Relaxed structures: Ga4N3Sb

Hydrostatic pressure was applied to Ga4N3Sb. The atoms and the lattice relaxed at each pressure.

Ga4N3Sb (P3m1), unstable to distortion according to a learned potential, relaxed in r2SCAN+rVV10 (VASP):
{"group": "P3m1", "cell": {"a": 3.164, "c": 14.068}, "sites": [["Ga", "1b", "1/3", "2/3", 0.5784], ["Ga", "1b", "1/3", "2/3", 0.9498], ["Ga", "1c", "2/3", "1/3", 0.1371], ["Ga", "1c", "2/3", "1/3", 0.765], ["N", "1b", "1/3", "2/3", 0.8112], ["N", "1c", "2/3", "1/3", 0.6265], ["N", "1c", "2/3", "1/3", 0.9956], ["Sb", "1b", "1/3", "2/3", 0.3863]]}

Ga4N3Sb (P3m1), unstable to distortion according to a learned potential, relaxed in rev-vdW-DF2 (VASP):
{"group": "P3m1", "cell": {"a": 3.191, "c": 14.032}, "sites": [["Ga", "1b", "1/3", "2/3", 0.5767], ["Ga", "1b", "1/3", "2/3", 0.9512], ["Ga", "1c", "2/3", "1/3", 0.1409], ["Ga", "1c", "2/3", "1/3", 0.765], ["N", "1b", "1/3", "2/3", 0.8113], ["N", "1c", "2/3", "1/3", 0.6252], ["N", "1c", "2/3", "1/3", 0.9972], ["Sb", "1b", "1/3", "2/3", 0.3825]]}

Ga4N3Sb (P3m1), at 0.5 GPa, relaxed in r2SCAN+rVV10 (VASP):
{"group": "P3m1", "cell": {"a": 3.16, "c": 14.001}, "sites": [["Ga", "1b", "1/3", "2/3", 0.5775], ["Ga", "1b", "1/3", "2/3", 0.9505], ["Ga", "1c", "2/3", "1/3", 0.1385], ["Ga", "1c", "2/3", "1/3", 0.765], ["N", "1b", "1/3", "2/3", 0.8114], ["N", "1c", "2/3", "1/3", 0.626], ["N", "1c", "2/3", "1/3", 0.9964], ["Sb", "1b", "1/3", "2/3", 0.3847]]}

Ga4N3Sb (P3m1), at 0.5 GPa, relaxed in rev-vdW-DF2 (VASP):
{"group": "P3m1", "cell": {"a": 3.186, "c": 13.957}, "sites": [["Ga", "1b", "1/3", "2/3", 0.5757], ["Ga", "1b", "1/3", "2/3", 0.952], ["Ga", "1c", "2/3", "1/3", 0.1426], ["Ga", "1c", "2/3", "1/3", 0.7649], ["N", "1b", "1/3", "2/3", 0.8114], ["N", "1c", "2/3", "1/3", 0.6244], ["N", "1c", "2/3", "1/3", 0.9982], ["Sb", "1b", "1/3", "2/3", 0.3807]]}

Ga4N3Sb (P3m1), at 0.5 GPa, relaxed in LDA (CP2K):
{"group": "P3m1", "cell": {"a": 3.147, "c": 13.724}, "sites": [["Ga", "1b", "1/3", "2/3", 0.5739], ["Ga", "1b", "1/3", "2/3", 0.9531], ["Ga", "1c", "2/3", "1/3", 0.1446], ["Ga", "1c", "2/3", "1/3", 0.7645], ["N", "1b", "1/3", "2/3", 0.8117], ["N", "1c", "2/3", "1/3", 0.6233], ["N", "1c", "2/3", "1/3", 0.9999], ["Sb", "1b", "1/3", "2/3", 0.379]]}

Ga4N3Sb (P3m1), at 1 GPa, relaxed in r2SCAN+rVV10 (VASP):
{"group": "P3m1", "cell": {"a": 3.156, "c": 13.941}, "sites": [["Ga", "1b", "1/3", "2/3", 0.5768], ["Ga", "1b", "1/3", "2/3", 0.9511], ["Ga", "1c", "2/3", "1/3", 0.1397], ["Ga", "1c", "2/3", "1/3", 0.7649], ["N", "1b", "1/3", "2/3", 0.8115], ["N", "1c", "2/3", "1/3", 0.6254], ["N", "1c", "2/3", "1/3", 0.9972], ["Sb", "1b", "1/3", "2/3", 0.3834]]}

Ga4N3Sb (P3m1), at 1 GPa, relaxed in rev-vdW-DF2 (VASP):
{"group": "P3m1", "cell": {"a": 3.182, "c": 13.882}, "sites": [["Ga", "1b", "1/3", "2/3", 0.5747], ["Ga", "1b", "1/3", "2/3", 0.9528], ["Ga", "1c", "2/3", "1/3", 0.1443], ["Ga", "1c", "2/3", "1/3", 0.7648], ["N", "1b", "1/3", "2/3", 0.8116], ["N", "1c", "2/3", "1/3", 0.6237], ["N", "1c", "2/3", "1/3", 0.9992], ["Sb", "1b", "1/3", "2/3", 0.379]]}

Ga4N3Sb (P3m1), at 1 GPa, relaxed in LDA (CP2K):
{"group": "P3m1", "cell": {"a": 3.143, "c": 13.675}, "sites": [["Ga", "1b", "1/3", "2/3", 0.5733], ["Ga", "1b", "1/3", "2/3", 0.9536], ["Ga", "1c", "2/3", "1/3", 0.1456], ["Ga", "1c", "2/3", "1/3", 0.7645], ["N", "1b", "1/3", "2/3", 0.8119], ["N", "1c", "2/3", "1/3", 0.0005], ["N", "1c", "2/3", "1/3", 0.6228], ["Sb", "1b", "1/3", "2/3", 0.3778]]}

Ga4N3Sb (P3m1), at 2 GPa, relaxed in r2SCAN+rVV10 (VASP):
{"group": "P3m1", "cell": {"a": 3.149, "c": 13.804}, "sites": [["Ga", "1b", "1/3", "2/3", 0.5749], ["Ga", "1b", "1/3", "2/3", 0.9525], ["Ga", "1c", "2/3", "1/3", 0.1429], ["Ga", "1c", "2/3", "1/3", 0.7646], ["N", "1b", "1/3", "2/3", 0.8117], ["N", "1c", "2/3", "1/3", 0.624], ["N", "1c", "2/3", "1/3", 0.9992], ["Sb", "1b", "1/3", "2/3", 0.3801]]}

Ga4N3Sb (P3m1), at 2 GPa, relaxed in rev-vdW-DF2 (VASP):
{"group": "P3m1", "cell": {"a": 3.174, "c": 13.779}, "sites": [["Ga", "1b", "1/3", "2/3", 0.5734], ["Ga", "1b", "1/3", "2/3", 0.9538], ["Ga", "1c", "2/3", "1/3", 0.1464], ["Ga", "1c", "2/3", "1/3", 0.7647], ["N", "1b", "1/3", "2/3", 0.8118], ["N", "1c", "2/3", "1/3", 0.0006], ["N", "1c", "2/3", "1/3", 0.6228], ["Sb", "1b", "1/3", "2/3", 0.3767]]}

Ga4N3Sb (P3m1), at 2 GPa, relaxed in LDA (CP2K):
{"group": "P3m1", "cell": {"a": 3.136, "c": 13.594}, "sites": [["Ga", "1b", "1/3", "2/3", 0.5723], ["Ga", "1b", "1/3", "2/3", 0.9544], ["Ga", "1c", "2/3", "1/3", 0.1472], ["Ga", "1c", "2/3", "1/3", 0.7644], ["N", "1b", "1/3", "2/3", 0.812], ["N", "1c", "2/3", "1/3", 0.0016], ["N", "1c", "2/3", "1/3", 0.622], ["Sb", "1b", "1/3", "2/3", 0.3761]]}
